Cubic CsCr2O6 from first principles

CsCr2O6 was modelled from CsMo2O6 (Fd-3m; itself made from CsW2O6 by substitution) by replacing Mo by Cr.

Method
Structure relaxed by PBE in the program GPAW. Relaxed separately: the machine-learned potential PET-OMat-S.

Computing times, on virtual CPUs of a shared server
Method | k-points | One run
PBE (GPAW) | 5×5×5 | 2.9 min on 8 CPUs
PET-OMat-S | n/a | under 1 s on 1 CPU
One run is the wall time to compute the 18-atom cell from scratch, at fixed geometry with those k-points, plus any analysis of its bands, orbitals and charges, which differs between methods.

A machine-learned potential finds that this structure, once disturbed, distorts and gains at least 215 meV per atom. The density of states is a broadened average over interpolated bands, and can be 20% or more from the value at the Fermi level itself. The orbitals' densities at the program's own Fermi level add up to more than the PBE density of states. Two such values in three are over 10% too low, and some by half. PBE often misses the gap of magnetic compounds like this one. The spins were started parallel, and another order may lie lower. A review of the runs doubts the density of states, as the average over energy may be centred away from the program's own Fermi level.

Structure
The crystal is cubic (Fd-3m). Its primitive cell in fractional coordinates:
a, b, c = 6.97, 6.97, 6.97 Å; α, β, γ = 60°, 60°, 60°
O 0.0659 0.4341 0.0659
O 0.8159 0.1841 0.8159
O 0.0659 0.0659 0.4341
O 0.4341 0.0659 0.0659
O 0.0659 0.4341 0.4341
O 0.4341 0.4341 0.0659
O 0.4341 0.0659 0.4341
O 0.1841 0.8159 0.8159
O 0.8159 0.1841 0.1841
O 0.1841 0.8159 0.1841
O 0.8159 0.8159 0.1841
O 0.1841 0.1841 0.8159
Cr 0.625 0.125 0.125
Cr 0.125 0.125 0.125
Cr 0.125 0.625 0.125
Cr 0.125 0.125 0.625
Cs 0.5 0.5 0.5
Cs 0.75 0.75 0.75

Properties
Property | Method and value
Formation energy (eV/atom) | PBE gives −1.610
Spin moment per atom (μB) | PBE gives 0.11
Volume per atom (Å³) | PBE gives 13.30, PET-OMat-S gives 13.60
Density of states within 0.4 eV of E_F (states/eV per atom) | PBE gives 0.44

It has no band gap in PBE, and the states at the Fermi level are mainly Cr d and O p.

Stability
At 0 K, PET-OMat-S finds it unstable, with imaginary vibration at the zone centre (down to 415i cm⁻¹).